Relaxed structures from a DFT study of Ge on Se's site in CdSe (P63mc)

They can include metastable forms and reference structures, such as a clean host or a free molecule. Learned potentials proposed many of the starting structures, and made any amorphous part.

A periodic cell (Cd24GeSe23, charge -2), relaxed in r2SCAN+rVV10:
48
Lattice="8.6326 0 -7.0431 -4.3163 7.476 -7.0431 4.3163 7.476 7.0431" pbc="T T T"
Cd 4.341 5.045 -10.572
Cd 6.349 8.81 -10.553
Se 4.329 4.976 -7.912
Se 2.094 8.703 -7.884
Se 6.498 8.68 -7.854
Cd 4.295 9.953 -7.12
Cd 2.161 6.225 -7.043
Cd 6.505 6.197 -6.977
Cd -2.179 6.268 -7.042
Cd -0.056 9.927 -6.988
Cd 8.625 9.973 -7.038
Cd 6.464 13.735 -6.985
Cd 8.616 2.518 -6.893
Se 4.288 2.468 -4.41
Ge 8.634 2.483 -4.398
Se -2.123 6.248 -4.408
Se 2.215 6.218 -4.395
Se 4.329 9.957 -4.436
Se 8.637 10.015 -4.39
Se 6.514 6.242 -4.34
Se 0.036 9.937 -4.348
Se 6.439 13.685 -4.345
Cd 6.6 1.321 -3.556
Cd 0.017 5.006 -3.576
Cd 8.691 4.826 -3.532
Cd 4.373 4.943 -3.526
Cd 2.196 8.717 -3.529
Cd 6.483 8.731 -3.543
Cd 4.301 12.428 -3.53
Se -0.016 4.985 -0.956
Se 2.127 1.251 -0.931
Se 4.297 4.955 -0.866
Se 2.154 8.706 -0.874
Se 6.468 8.713 -0.883
Se 10.79 8.712 -0.928
Se -0.019 12.469 -0.879
Se 4.298 12.456 -0.872
Se 8.636 5.014 -0.831
Cd 2.115 6.19 0.002
Cd 6.461 6.209 0.006
Cd 8.658 9.942 -0.001
Cd 4.311 9.958 -0.008
Se 2.161 6.284 2.635
Se 4.323 9.979 2.624
Se 6.455 6.211 2.653
Cd 4.273 4.967 3.5
Cd 2.16 8.748 3.502
Cd 6.474 8.714 3.498

A periodic cell (Cd24GeSe23, atomic moments summing to 1.1 μB), relaxed in r2SCAN+rVV10:
48
Lattice="8.6326 0 -7.0431 -4.3163 7.476 -7.0431 4.3163 7.476 7.0431" pbc="T T T"
Se 6.471 8.713 -8.011
Se 4.324 4.985 -7.923
Se 2.188 8.724 -7.878
Cd 4.336 2.495 -7.051
Cd 6.482 6.243 -7.051
Cd 8.606 9.958 -7.075
Cd 2.169 6.218 -7.026
Cd 0.024 9.978 -7.031
Cd 4.363 9.986 -7.041
Se 4.311 2.526 -4.405
Ge 8.638 2.542 -4.372
Se -2.119 6.14 -4.409
Se 2.14 6.232 -4.382
Se 6.431 6.306 -4.409
Se 0.014 9.973 -4.393
Se 4.311 9.992 -4.397
Se 8.627 9.971 -4.42
Se 6.489 13.753 -4.384
Cd -2.173 8.66 -3.669
Cd 6.432 1.287 -3.465
Cd 0.027 4.934 -3.469
Cd 4.317 5.023 -3.513
Cd 8.5 4.956 -3.467
Cd 2.169 8.724 -3.51
Cd 6.467 8.769 -3.496
Cd 4.325 12.482 -3.535
Cd 8.631 12.457 -3.528
Se 2.236 1.2 -0.915
Se 4.304 4.991 -0.869
Se 2.154 8.705 -0.865
Se 6.485 8.72 -0.857
Se 10.81 8.729 -0.895
Se -0.005 12.463 -0.869
Se 4.341 12.45 -0.891
Se -0.001 4.919 -0.823
Se 8.629 5.018 -0.822
Cd 0.079 2.372 0.013
Cd 2.135 6.215 0.034
Cd 6.453 6.228 0.028
Cd 10.797 6.251 0.014
Cd 4.315 9.965 -0.014
Cd 2.177 13.671 -0.007
Se 4.322 9.942 2.636
Se 2.088 6.202 2.677
Se 6.452 6.215 2.665
Cd 4.266 4.993 3.527
Cd 2.15 8.708 3.489
Cd 6.482 8.709 3.488

A periodic cell (Cd24GeSe23, charge +2), relaxed in r2SCAN+rVV10:
48
Lattice="8.6326 0 -7.0431 -4.3163 7.476 -7.0431 4.3163 7.476 7.0431" pbc="T T T"
Ge 4.295 7.691 -12.489
Cd 5.883 8.96 -10.481
Cd 2.741 8.937 -10.435
Se 4.3 4.973 -7.896
Se 2.131 8.791 -7.875
Se 6.425 8.804 -7.914
Cd 6.384 6.315 -7.067
Cd 6.386 13.57 -7.114
Cd 2.214 6.313 -7.007
Cd 8.624 9.974 -7.016
Cd 4.343 2.537 -6.89
Cd 4.285 9.911 -6.889
Cd -0.005 10.044 -6.906
Se -2.258 6.324 -4.41
Se 2.217 6.337 -4.368
Se 6.367 6.33 -4.417
Se 8.61 9.865 -4.375
Se 6.589 13.791 -4.41
Se 4.657 2.454 -4.283
Se -0.301 9.911 -4.295
Se 4.225 10.076 -4.286
Cd 2.388 1.314 -3.526
Cd 4.303 4.942 -3.478
Cd 0.078 5.114 -3.535
Cd 1.991 8.829 -3.473
Cd 8.658 12.302 -3.471
Cd 0.033 12.395 -3.508
Cd 8.592 5.573 -3.393
Cd 6.368 8.802 -3.418
Cd 4.258 12.555 -3.44
Se 8.533 4.914 -0.887
Se -0.041 5.124 -0.88
Se 0.007 12.456 -0.865
Se 2.235 1.229 -0.847
Cd 0.013 2.557 -0.786
Se 4.307 5.004 -0.841
Se 10.746 8.676 -0.838
Se 2.17 8.791 -0.833
Se 6.52 8.766 -0.782
Se 4.43 12.449 -0.829
Cd 2.24 13.613 -0.073
Cd 2.181 6.293 -0.029
Cd 6.442 6.27 0.038
Cd 4.341 9.959 0.097
Se 2.224 6.235 2.627
Se 6.459 6.291 2.681
Se 4.417 10.033 2.777
Cd 2.209 8.731 3.511

A periodic cell (Cd24GeSe23, charge +4), relaxed in r2SCAN+rVV10:
48
Lattice="8.6326 0 -7.0431 -4.3163 7.476 -7.0431 4.3163 7.476 7.0431" pbc="T T T"
Ge 4.18 7.349 -13.131
Cd 4.377 4.964 -10.413
Cd 1.666 8.504 -10.322
Se 6.545 8.836 -7.87
Se 4.344 5.013 -7.84
Se 2.063 8.689 -7.815
Cd -1.771 6.163 -7.179
Cd 4.285 9.836 -7.054
Cd 4.339 2.519 -7.032
Cd 6.411 6.343 -6.995
Cd 2.211 6.222 -6.925
Cd 8.671 10.039 -6.852
Se -2.238 6.342 -4.5
Se 6.601 13.755 -4.511
Se 4.378 2.658 -4.401
Se 6.343 6.369 -4.388
Se 4.379 10.019 -4.449
Se 2.152 6.377 -4.325
Se 0.126 10.192 -4.28
Se 8.65 9.997 -4.248
Cd 0.007 5.135 -3.57
Cd 4.282 12.432 -3.556
Cd 2.282 1.366 -3.508
Cd 4.262 5.101 -3.398
Cd 8.562 5.586 -3.429
Cd 6.447 8.817 -3.398
Cd 2.26 8.855 -3.428
Cd -1.583 8.564 -3.323
Cd 0.026 2.645 -0.997
Se 8.272 4.806 -0.972
Se -0.068 5.185 -0.911
Se 4.546 12.319 -0.938
Se 2.213 1.238 -0.805
Se 4.218 5.021 -0.796
Se 10.812 8.611 -0.778
Se 6.512 8.722 -0.777
Se 2.154 8.85 -0.789
Se -0.036 12.685 -0.597
Cd 10.313 6.024 -0.147
Cd 2.118 6.34 -0.003
Cd 4.307 2.594 0.137
Cd 6.315 6.274 0.117
Cd 4.359 9.898 0.163
Se 2.211 6.226 2.661
Se 6.522 6.339 2.747
Se 4.335 10.045 2.836
Cd 2.163 8.701 3.529
Cd 4.376 5.179 3.727

A periodic cell (Cd24GeSe23, charge -1, atomic moments summing to 0.6 μB), relaxed in r2SCAN+rVV10:
48
Lattice="8.6326 0 -7.0431 -4.3163 7.476 -7.0431 4.3163 7.476 7.0431" pbc="T T T"
Cd 6.265 8.602 -10.579
Cd 2.356 8.757 -10.375
Se 4.326 4.971 -7.938
Se 6.472 8.708 -7.904
Se 2.138 8.723 -7.758
Cd 4.389 2.482 -7.032
Cd 2.176 6.196 -7.017
Cd 6.475 6.223 -7.016
Cd -0.061 9.959 -6.972
Cd 4.339 9.996 -7.025
Ge 8.636 2.542 -4.456
Se -2.143 6.138 -4.452
Se 4.442 2.459 -4.389
Se 2.184 6.219 -4.38
Se 6.409 6.3 -4.377
Se 4.292 9.992 -4.372
Se 8.638 9.954 -4.414
Se 6.473 13.749 -4.367
Se -0.11 9.918 -4.336
Cd 0.022 4.955 -3.563
Cd 8.619 12.447 -3.555
Cd 4.325 4.943 -3.499
Cd 8.508 4.925 -3.545
Cd 2.113 8.735 -3.549
Cd 6.461 8.77 -3.494
Cd 4.319 12.487 -3.536
Se 2.19 1.23 -0.977
Se -0.014 5.016 -0.942
Se 8.645 5.014 -0.858
Se 2.163 8.723 -0.892
Se 10.86 8.748 -0.905
Se -0.023 12.468 -0.886
Se 4.327 12.463 -0.887
Se 4.3 4.971 -0.849
Se 6.511 8.724 -0.849
Cd 2.123 6.229 0.006
Cd 6.471 6.211 0.009
Cd 10.788 6.281 0.025
Cd -0.005 9.969 -0.025
Cd 4.326 9.968 -0.029
Cd 2.15 13.72 -0.048
Cd 0.107 2.531 0.05
Se 2.094 6.227 2.65
Se 4.353 9.933 2.613
Se 6.438 6.2 2.652
Cd 6.559 8.721 3.433
Cd 4.245 4.963 3.501
Cd 2.177 8.713 3.503

A periodic cell (Cd24GeSe23, charge +1, atomic moments summing to 1.6 μB), relaxed in r2SCAN+rVV10:
48
Lattice="8.6326 0 -7.0431 -4.3163 7.476 -7.0431 4.3163 7.476 7.0431" pbc="T T T"
Cd 2.065 8.663 -10.519
Se 4.309 4.974 -7.92
Se 2.164 8.71 -7.898
Se 6.469 8.727 -7.905
Cd 6.456 6.222 -7.056
Cd 2.159 6.208 -7.027
Cd 4.312 9.964 -7.015
Se 4.31 2.501 -4.399
Ge 8.63 2.48 -4.398
Se -2.165 6.216 -4.399
Se 2.151 6.231 -4.388
Se 6.462 6.229 -4.413
Se 0.011 9.988 -4.406
Se 4.311 9.97 -4.386
Se 8.623 9.959 -4.394
Se 6.479 13.694 -4.414
Cd 0.004 4.969 -3.529
Cd 4.308 4.993 -3.51
Cd 8.64 5.107 -3.483
Cd -2.056 8.67 -3.48
Cd 2.158 8.718 -3.51
Cd 6.468 8.724 -3.508
Cd 8.628 12.448 -3.515
Cd 0.02 12.465 -3.493
Cd 4.313 12.459 -3.513
Se 2.173 1.234 -0.867
Se 0 4.998 -0.873
Se 4.318 4.982 -0.876
Se 8.627 4.974 -0.867
Se 2.152 8.723 -0.873
Se 6.475 8.711 -0.871
Se 10.774 8.715 -0.884
Se 0.004 12.458 -0.863
Se 4.323 12.453 -0.875
Cd -0.004 2.489 -0.114
Cd 4.321 2.5 -0.005
Cd 2.167 6.235 -0.012
Cd 6.463 6.227 0.01
Cd 10.793 6.223 -0.015
Cd 0.006 9.972 0.009
Cd 4.317 9.961 -0.01
Cd 8.62 9.966 0.001
Cd 2.168 13.689 -0.004
Se 2.189 6.222 2.633
Se 6.48 6.229 2.65
Se 4.318 9.958 2.639
Cd 2.153 8.725 3.502
Cd 6.466 8.716 3.524

A periodic cell (Cd24GeSe23, charge +3, atomic moments summing to 0.5 μB), relaxed in r2SCAN+rVV10:
48
Lattice="8.6326 0 -7.0431 -4.3163 7.476 -7.0431 4.3163 7.476 7.0431" pbc="T T T"
Ge 4.282 7.765 -12.265
Cd 1.915 8.615 -10.389
Se 2.166 8.739 -7.852
Se 6.465 8.776 -7.868
Se 4.303 4.999 -7.825
Cd 4.307 10.008 -7.053
Cd 4.273 2.507 -7.005
Cd 2.166 6.258 -6.971
Cd 6.416 6.289 -7.011
Se 4.36 2.562 -4.374
Se -2.281 6.254 -4.442
Se 2.176 6.345 -4.354
Se 6.386 6.304 -4.392
Se 8.638 9.889 -4.365
Se 0.039 10.034 -4.407
Se 4.352 10.078 -4.429
Se 6.619 13.699 -4.432
Cd 2.198 1.323 -3.5
Cd 0.093 5.066 -3.497
Cd 2.225 8.839 -3.488
Cd 6.418 8.784 -3.459
Cd 0.049 12.494 -3.477
Cd 4.281 5.034 -3.445
Cd 8.615 5.591 -3.371
Cd 4.223 12.472 -3.443
Cd -1.809 8.612 -3.35
Cd 8.663 12.264 -3.349
Se 8.557 5.014 -0.86
Se -0.025 5.136 -0.859
Se 2.184 8.781 -0.861
Se 0.004 12.42 -0.858
Se 2.2 1.261 -0.819
Se 4.321 5.024 -0.834
Se 10.748 8.708 -0.81
Se 6.453 8.763 -0.834
Se 4.379 12.466 -0.841
Cd -0.009 2.586 -0.647
Cd 10.768 6.152 -0.106
Cd 2.184 13.66 -0.13
Cd 4.339 2.562 0.009
Cd 2.198 6.304 -0.022
Cd 6.43 6.302 0.06
Cd 0.035 9.953 0.05
Cd 4.316 9.982 0.082
Se 2.229 6.238 2.625
Se 6.494 6.315 2.69
Se 4.319 10.047 2.741
Cd 2.188 8.714 3.546

A periodic cell (Cd24GeSe23, charge +4), relaxed in r2SCAN+rVV10:
48
Lattice="8.6326 0 -7.0431 -4.3163 7.476 -7.0431 4.3163 7.476 7.0431" pbc="T T T"
Cd 4.462 4.878 -10.382
Cd 1.741 8.388 -10.329
Se 6.482 9.094 -8.003
Se 2.223 8.641 -7.836
Se 4.523 4.881 -7.671
Cd 6.506 6.739 -7.106
Cd 4.231 10.123 -7.077
Cd -2.032 6.176 -7.047
Cd 0.091 9.967 -6.994
Cd 2.211 6.176 -6.855
Cd 8.702 10.074 -6.874
Cd 6.575 13.747 -6.887
Ge 6.445 3.782 -6.244
Se 4.467 2.541 -4.543
Se 6.478 6.147 -4.487
Se 4.326 9.973 -4.463
Se -2.15 6.187 -4.385
Se 0.126 10.063 -4.388
Se 2.212 6.279 -4.253
Se 8.641 9.895 -4.251
Se 6.627 13.586 -4.268
Cd 6.392 8.706 -3.565
Cd 0.043 5.051 -3.501
Cd 4.299 4.975 -3.409
Cd -1.609 8.481 -3.413
Cd 2.241 8.796 -3.426
Cd 4.421 12.373 -3.431
Cd 8.729 5.612 -3.308
Cd 0.12 12.475 -3.347
Cd 0.199 2.424 -1.143
Se 2.393 1.155 -0.964
Se 6.165 8.542 -0.934
Se 4.281 4.934 -0.828
Se -0.118 5.026 -0.769
Se 8.683 5.148 -0.794
Se 2.086 8.712 -0.794
Se 10.762 8.8 -0.772
Se 4.453 12.395 -0.792
Se 0.057 12.526 -0.75
Cd 8.273 9.679 -0.168
Cd 2.166 6.225 0.031
Cd 6.413 6.125 0.111
Cd 4.192 9.958 0.143
Se 6.595 6.146 2.708
Se 2.328 6.217 2.661
Se 4.425 9.97 2.835
Cd 6.649 8.63 3.416
Cd 2.203 8.688 3.535

A periodic cell (Cd24GeSe23, charge +4), relaxed in r2SCAN+rVV10:
48
Lattice="8.6326 0 -7.0431 -4.3163 7.476 -7.0431 4.3163 7.476 7.0431" pbc="T T T"
Cd 4.457 4.873 -10.407
Cd 1.674 8.376 -10.365
Se 6.479 9.053 -7.982
Se 2.178 8.598 -7.871
Se 4.494 4.864 -7.661
Cd 6.551 6.665 -7.168
Cd 4.195 10.061 -7.126
Cd -2.052 6.174 -7.026
Cd 0.073 9.935 -7.002
Cd 2.19 6.138 -6.87
Cd 8.715 10.042 -6.897
Cd 6.555 13.647 -6.92
Ge 6.281 3.818 -6.054
Se 4.397 2.567 -4.542
Se 6.454 6.136 -4.503
Se 4.3 9.974 -4.507
Se -2.139 6.19 -4.366
Se 0.103 10.082 -4.4
Se 2.179 6.284 -4.276
Se 8.652 9.885 -4.266
Se 6.625 13.582 -4.292
Cd 6.382 8.749 -3.603
Cd 0.044 5.02 -3.464
Cd 2.215 8.803 -3.461
Cd 4.415 12.369 -3.464
Cd 4.255 5.027 -3.373
Cd -1.608 8.494 -3.401
Cd 0.14 12.51 -3.382
Cd 8.728 5.601 -3.336
Se 6.159 8.551 -0.98
Se 2.319 1.17 -0.93
Cd 0.113 2.423 -0.791
Se 4.308 4.916 -0.808
Se -0.057 5.03 -0.77
Se 8.655 5.087 -0.831
Se 2.099 8.707 -0.835
Se 10.739 8.698 -0.778
Se 4.419 12.408 -0.831
Se 0.069 12.491 -0.779
Cd 8.301 9.635 -0.223
Cd 2.199 6.236 0.01
Cd 6.432 6.151 0.087
Cd 4.187 9.976 0.112
Se 2.325 6.222 2.643
Se 6.614 6.196 2.687
Se 4.37 9.992 2.761
Cd 6.507 8.663 3.46
Cd 2.22 8.683 3.555

A periodic cell (Cd24GeSe23, charge +3, atomic moments summing to 0.5 μB), relaxed in r2SCAN+rVV10:
48
Lattice="8.6326 0 -7.0431 -4.3163 7.476 -7.0431 4.3163 7.476 7.0431" pbc="T T T"
Cd 1.764 8.378 -10.3
Se 6.485 8.864 -7.975
Se 4.199 4.96 -7.874
Se 2.194 8.639 -7.799
Cd 6.217 6.428 -7.21
Cd 0.07 9.988 -7.004
Cd 4.298 10.004 -7.033
Cd 6.476 13.648 -7.048
Cd 2.061 6.156 -6.878
Ge 7.258 3.959 -5.491
Se 6.447 6.224 -4.499
Se 4.457 2.543 -4.421
Se -2.185 6.155 -4.364
Se 4.379 9.877 -4.414
Se 8.677 9.941 -4.37
Se 0.132 10.045 -4.385
Se 6.486 13.617 -4.417
Se 2.103 6.208 -4.245
Cd -0.041 4.919 -3.498
Cd 10.758 8.623 -3.525
Cd 4.369 12.325 -3.459
Cd 8.603 12.408 -3.45
Cd 4.287 5.004 -3.45
Cd 8.781 5.099 -3.44
Cd -1.613 8.465 -3.425
Cd 2.236 8.726 -3.447
Cd 6.537 8.818 -3.408
Cd 0.12 12.503 -3.407
Cd 0.112 2.343 -1.006
Se 2.353 1.136 -0.902
Se 4.317 4.959 -0.853
Se 8.61 4.977 -0.886
Se 10.765 8.659 -0.862
Se 2.184 8.686 -0.814
Se 6.459 8.676 -0.804
Se 0.006 12.432 -0.805
Se 4.315 12.362 -0.819
Se -0.113 4.964 -0.628
Cd 2.19 6.207 0.01
Cd 6.455 6.188 0.034
Cd 8.623 9.94 -0.036
Cd 0.063 9.951 0.048
Cd 2.175 13.617 0.017
Cd 4.317 9.913 0.135
Se 2.281 6.167 2.636
Se 6.588 6.156 2.654
Se 4.394 9.872 2.831
Cd 6.668 8.629 3.464

A periodic cell (Cd24GeSe23, charge +3, atomic moments summing to 0.5 μB), relaxed in r2SCAN+rVV10:
48
Lattice="8.6326 0 -7.0431 -4.3163 7.476 -7.0431 4.3163 7.476 7.0431" pbc="T T T"
Cd 1.742 8.412 -10.492
Cd 4.328 4.889 -10.44
Se 2.262 8.554 -7.966
Se 6.47 8.719 -7.917
Se 4.285 4.945 -7.835
Cd 6.421 6.222 -7.069
Cd 2.097 6.093 -6.957
Cd 4.321 9.908 -7.045
Cd 8.598 9.972 -6.994
Cd 6.436 13.55 -7.002
Se -0.006 10.033 -4.494
Se 4.32 2.573 -4.364
Se -2.216 6.165 -4.359
Se 6.425 6.295 -4.431
Se 8.527 9.934 -4.373
Se 4.205 9.975 -4.424
Se 6.507 13.568 -4.387
Se 2.112 6.181 -4.333
Cd 10.633 8.61 -3.604
Cd 2.185 1.331 -3.455
Cd 4.334 5.061 -3.459
Cd 6.342 8.768 -3.466
Cd -0.047 4.994 -3.45
Cd -2.091 8.564 -3.434
Cd 2.21 8.62 -3.443
Cd 4.319 12.394 -3.435
Cd 0.093 12.528 -3.429
Cd 8.579 5.517 -3.298
Cd -0.232 2.35 -0.916
Se 10.545 8.523 -0.918
Se -0.044 4.927 -0.784
Se 8.537 4.926 -0.804
Se 4.369 5.049 -0.835
Se 2.095 8.714 -0.83
Se 6.369 8.728 -0.829
Se -0.008 12.443 -0.834
Se 4.262 12.391 -0.804
Se 2.197 1.306 -0.629
Cd 4.626 2.564 -0.18
Cd 2.15 6.212 -0.073
Cd 8.523 9.943 0.02
Cd 4.241 9.924 0.139
Cd 2.14 13.644 0.056
Cd 6.483 6.304 0.153
Ge 1.958 2.982 1.545
Se 2.187 6.092 2.597
Se 6.542 6.309 2.784
Se 4.237 9.921 2.83

A periodic cell (Cd24GeSe23, charge +2), relaxed in r2SCAN+rVV10:
48
Lattice="8.6326 0 -7.0431 -4.3163 7.476 -7.0431 4.3163 7.476 7.0431" pbc="T T T"
Cd 3.082 7.772 -11.479
Se 2.219 8.938 -8.226
Se 6.424 8.883 -7.956
Se 4.373 5.028 -7.88
Cd 2.186 6.363 -7.293
Cd 6.579 13.524 -7.226
Cd -2.107 6.259 -7.092
Cd 6.484 6.379 -7.077
Cd 4.266 10.093 -6.953
Cd 4.417 2.567 -6.916
Se 2.027 6.313 -4.622
Se 6.518 12.904 -4.618
Se 6.37 6.435 -4.455
Se 0.113 10.009 -4.505
Se -2.289 6.267 -4.443
Se 8.837 9.756 -4.39
Se 4.303 9.912 -4.358
Se 4.626 2.635 -4.241
Cd -0.048 4.99 -3.664
Cd 4.188 5.223 -3.621
Cd 2.398 1.279 -3.465
Cd 2.186 8.676 -3.455
Cd 4.14 12.399 -3.494
Ge 7.007 2.551 -3.414
Cd 8.27 4.973 -3.417
Cd -1.728 8.574 -3.428
Cd 6.553 8.866 -3.438
Cd 8.784 12.163 -3.416
Se -0.009 5.131 -0.968
Se 4.313 5.146 -0.96
Se 0.146 12.406 -0.956
Se 4.348 12.478 -0.877
Se 2.274 1.309 -0.803
Se 8.578 5.08 -0.819
Se 10.822 8.645 -0.755
Se 2.2 8.721 -0.826
Se 6.559 8.886 -0.793
Cd 0.031 2.575 -0.663
Cd 4.419 2.687 -0.1
Cd 6.444 6.383 -0.013
Cd 0.035 9.961 0.03
Cd 2.165 6.249 0.094
Cd 4.334 9.997 0.091
Se 6.451 6.324 2.631
Se 1.977 5.938 2.708
Se 4.41 9.878 2.775
Cd 4.321 5.001 3.467
Cd 2.273 8.428 3.571

A periodic cell (Cd24GeSe23, charge -1, atomic moments summing to 0.6 μB), relaxed in r2SCAN+rVV10:
48
Lattice="8.6326 0 -7.0431 -4.3163 7.476 -7.0431 4.3163 7.476 7.0431" pbc="T T T"
Cd 4.35 5.056 -10.569
Se 2.156 8.722 -8.015
Se 4.332 4.995 -7.919
Se 6.502 8.681 -7.948
Cd 2.156 6.25 -7.085
Cd 0.014 9.946 -7.068
Cd 4.325 9.927 -7.101
Cd 8.608 9.969 -7.057
Cd -2.144 6.224 -7.029
Cd 6.525 6.207 -7.026
Cd 6.477 13.699 -6.993
Cd 8.512 2.306 -6.922
Se 4.203 2.539 -4.439
Ge 8.709 2.515 -4.366
Se 2.146 6.238 -4.425
Se -2.104 6.255 -4.391
Se 6.51 6.25 -4.382
Se 0.13 9.988 -4.426
Se 4.334 9.969 -4.438
Se 8.636 10.03 -4.412
Se 6.477 13.758 -4.36
Cd 6.456 1.411 -3.694
Cd 4.332 5.032 -3.559
Cd 6.49 8.745 -3.559
Cd -2.112 8.839 -3.614
Cd 4.325 12.457 -3.56
Cd 0.006 4.975 -3.492
Cd 2.222 8.71 -3.497
Cd 8.608 4.877 -3.405
Se 10.702 8.663 -0.964
Se 2.141 1.237 -0.871
Se -0.011 4.856 -0.854
Se 4.291 4.975 -0.902
Se 2.142 8.681 -0.856
Se 6.442 8.709 -0.907
Se 4.318 12.445 -0.904
Se 0 12.469 -0.881
Se 8.613 4.997 -0.766
Cd 2.106 6.167 0.015
Cd 6.424 6.228 0.015
Cd 4.299 9.959 -0.011
Cd 8.597 9.964 -0.038
Se 4.311 9.97 2.628
Se 2.112 6.211 2.651
Se 6.463 6.235 2.655
Cd 2.141 8.714 3.443
Cd 4.289 4.994 3.504
Cd 6.44 8.71 3.548

A periodic cell (Cd24GeSe23, charge +3, atomic moments summing to 0.5 μB), relaxed in r2SCAN+rVV10:
48
Lattice="8.6326 0 -7.0431 -4.3163 7.476 -7.0431 4.3163 7.476 7.0431" pbc="T T T"
Cd 4.413 4.908 -10.52
Se 2.107 8.717 -8.23
Se 4.383 5.012 -7.9
Se 6.46 8.816 -7.907
Cd 2.149 6.155 -7.193
Cd 4.302 2.545 -7.079
Cd 6.502 6.318 -7.077
Cd 6.506 13.278 -7.085
Cd 4.19 9.836 -7.031
Cd 8.691 9.894 -6.935
Cd 6.875 0.999 -5.101
Se 2.127 6.377 -4.554
Se 0.107 10.011 -4.457
Se -2.162 6.24 -4.403
Se 6.432 6.304 -4.445
Se 4.367 10.004 -4.439
Se 6.541 13.495 -4.435
Se 4.49 2.528 -4.312
Se 8.734 9.891 -4.301
Cd 0.07 5.058 -3.579
Cd 4.21 5.157 -3.585
Cd 2.266 8.793 -3.467
Cd 6.484 8.783 -3.48
Cd 0.133 12.444 -3.473
Cd 4.275 12.464 -3.509
Cd 2.325 1.175 -3.43
Cd 8.624 5.435 -3.424
Cd -1.693 8.541 -3.373
Ge 6.752 2.755 -3.106
Se 4.346 4.98 -0.959
Se 8.56 4.872 -0.895
Se 0.024 5.075 -0.893
Se 0.121 12.348 -0.868
Se 4.308 12.393 -0.885
Se 2.225 1.219 -0.786
Se 2.196 8.695 -0.838
Se 6.495 8.745 -0.835
Cd 0.013 2.525 -0.716
Se 10.78 8.547 -0.747
Cd 4.384 2.532 -0.031
Cd 2.243 6.21 -0.004
Cd 6.463 6.249 -0.033
Cd 2.203 13.663 0.011
Cd 4.327 9.933 0.099
Se 6.516 6.26 2.599
Se 2.263 6.144 2.652
Se 4.477 9.972 2.779
Cd 2.295 8.657 3.427

A periodic cell (Cd48GeSe47, charge -2), relaxed in r2SCAN+rVV10:
96
Lattice="0 0 14.0861 12.9489 7.476 0 0 14.9521 0" pbc="T T T"
Cd 4.255 2.458 0.042
Cd 2.093 6.204 0.048
Cd 6.457 6.226 0.032
Cd 10.78 6.298 0.037
Cd 8.676 9.936 0.039
Cd 4.308 9.972 0.017
Cd 6.487 13.701 0.034
Cd 10.851 13.683 0.035
Cd 2.161 13.777 0.043
Cd 8.626 17.448 0.013
Cd 12.943 17.467 0.035
Cd 12.921 9.956 0.143
Ge 0.021 2.511 2.644
Se 6.438 6.212 2.675
Se 10.729 6.237 2.672
Se 2.129 6.289 2.678
Se 8.59 9.924 2.671
Se 4.316 9.962 2.659
Se 2.231 13.682 2.673
Se 6.512 13.692 2.677
Se 10.804 13.789 2.669
Se 4.354 17.399 2.675
Se 8.627 17.459 2.655
Se 12.946 17.494 2.677
Cd 2.032 1.302 3.491
Cd 4.243 4.947 3.47
Cd 8.605 4.983 3.543
Cd 6.447 8.701 3.545
Cd 2.149 8.756 3.539
Cd 10.919 8.816 3.477
Cd 12.925 12.33 3.503
Cd 4.361 12.438 3.544
Cd 8.707 12.426 3.467
Cd 6.5 16.186 3.541
Cd 10.786 16.253 3.545
Cd 12.945 20.028 3.469
Se 4.31 4.987 6.146
Se 8.631 12.461 6.141
Se 12.946 19.942 6.142
Se 8.62 4.984 6.196
Se 2.154 8.741 6.196
Se 6.463 8.719 6.197
Se 10.755 8.707 6.186
Se 4.326 12.455 6.197
Se 12.944 12.517 6.21
Se 2.2 16.173 6.203
Se 6.483 16.196 6.196
Se 10.784 16.217 6.198
Cd 0.005 2.499 6.931
Cd 10.798 6.236 7.042
Cd 8.637 9.977 7.047
Cd 4.314 2.504 7.054
Cd 2.165 6.234 7.058
Cd 6.453 6.222 7.058
Cd 4.314 9.97 7.076
Cd 2.149 13.701 7.054
Cd 6.491 13.7 7.057
Cd 10.774 13.709 7.052
Cd 8.628 17.45 7.08
Cd 12.945 17.469 7.058
Se 12.947 9.973 9.612
Se 4.335 2.514 9.7
Se 2.18 6.247 9.703
Se 6.465 6.23 9.711
Se 4.311 9.971 9.726
Se 8.602 9.99 9.692
Se 2.152 13.678 9.699
Se 6.475 13.706 9.71
Se 10.759 13.723 9.699
Se 8.627 17.448 9.727
Se 12.944 17.454 9.711
Se 10.791 21.156 9.689
Cd 2.151 1.248 10.507
Cd 10.787 8.727 10.491
Cd 12.942 12.461 10.508
Cd 4.31 4.987 10.626
Cd 8.628 4.996 10.599
Cd 2.147 8.727 10.605
Cd 6.472 8.721 10.6
Cd 4.315 12.467 10.604
Cd 8.629 12.462 10.622
Cd 6.465 16.196 10.602
Cd 10.792 16.201 10.601
Cd 12.942 19.943 10.623
Se 2.142 1.254 13.131
Se 10.779 8.725 13.115
Se 12.946 12.449 13.131
Se 8.628 4.995 13.238
Se 2.144 8.721 13.244
Se 6.473 8.724 13.24
Se 4.313 12.47 13.242
Se 6.461 16.198 13.241
Se 10.792 16.2 13.239
Se 4.291 4.977 13.262
Se 8.65 12.453 13.258
Se 12.945 19.966 13.259
